Relaxed structures: Y2C2IBr

One point defect at a time was put into a sheet of Y2C2IBr: Y vacancy (site 1 of 2); Br-on-I antisite. The perfect cell has 24 atoms. Its lattice was held, and the atoms relaxed.

A sheet of Y2C2IBr, relaxed in PBE (GPAW):
24
Lattice="7.6908 0 0 -3.8454 7.1644 0 0 0 19.8037" pbc="T T F"
I 1.923 2.092 6.495
I 5.768 2.092 6.495
I 0 5.674 6.495
I 3.845 5.674 6.495
Y 0 0.932 8.619
Y 3.845 0.932 8.619
Y -1.923 4.514 8.619
Y 1.923 4.514 8.619
C 0 3.008 9.683
C 3.845 3.008 9.683
C -1.923 6.59 9.683
C 1.923 6.59 9.683
C 1.923 0.56 10.377
C 5.768 0.56 10.377
C 0 4.143 10.377
C 3.845 4.143 10.377
Y 1.923 2.635 11.442
Y 5.768 2.635 11.442
Y 0 6.218 11.442
Y 3.845 6.218 11.442
Br 0 1.52 13.304
Br 3.845 1.52 13.304
Br -1.923 5.102 13.304
Br 1.923 5.102 13.304

A neutral Y vacancy (site 1 of 2) in a sheet of Y2C2IBr, 24-atom cell, relaxed in PBE (GPAW):
23
Lattice="7.6908 0 0 -3.8454 7.1644 0 0 0 19.8037" pbc="T T F"
I 1.873 2.113 6.525
I 5.818 2.113 6.525
I 0 5.675 6.497
I 3.845 5.747 6.58
Y 3.845 0.998 8.482
Y -1.978 4.447 8.511
Y 1.978 4.447 8.511
C 3.845 2.988 9.659
C -1.777 6.551 9.728
C 1.777 6.551 9.728
C 0 3.083 9.762
C 3.845 4.173 10.321
C 2.051 0.47 10.433
C 5.64 0.47 10.433
C 0 4.16 10.485
Y 3.845 6.275 11.251
Y 1.999 2.661 11.424
Y 5.692 2.661 11.424
Y 0 6.236 11.623
Br 0 1.51 13.204
Br -2.007 5.092 13.305
Br 2.007 5.092 13.305
Br 3.845 1.549 13.356

A neutral Br-on-I antisite in a sheet of Y2C2IBr, 24-atom cell, relaxed in PBE (GPAW):
24
Lattice="7.6908 0 0 -3.8454 7.1644 0 0 0 19.8037" pbc="T T F"
I 5.768 2.093 6.474
I 0.002 5.666 6.48
I 3.843 5.666 6.48
Br 1.923 2.072 6.759
Y 0.01 0.941 8.605
Y 3.835 0.941 8.605
Y -1.923 4.517 8.609
Y 1.923 4.501 8.61
C 0 3.012 9.674
C 3.846 3.012 9.674
C -1.923 6.594 9.673
C 1.923 6.586 9.664
C 1.923 0.565 10.369
C 5.768 0.558 10.357
C -0.001 4.144 10.373
C 3.846 4.144 10.373
Y 1.923 2.637 11.438
Y 5.768 2.634 11.429
Y 0 6.22 11.43
Y 3.846 6.22 11.43
Br -0.003 1.52 13.295
Br 3.848 1.52 13.295
Br -1.923 5.105 13.292
Br 1.923 5.108 13.294
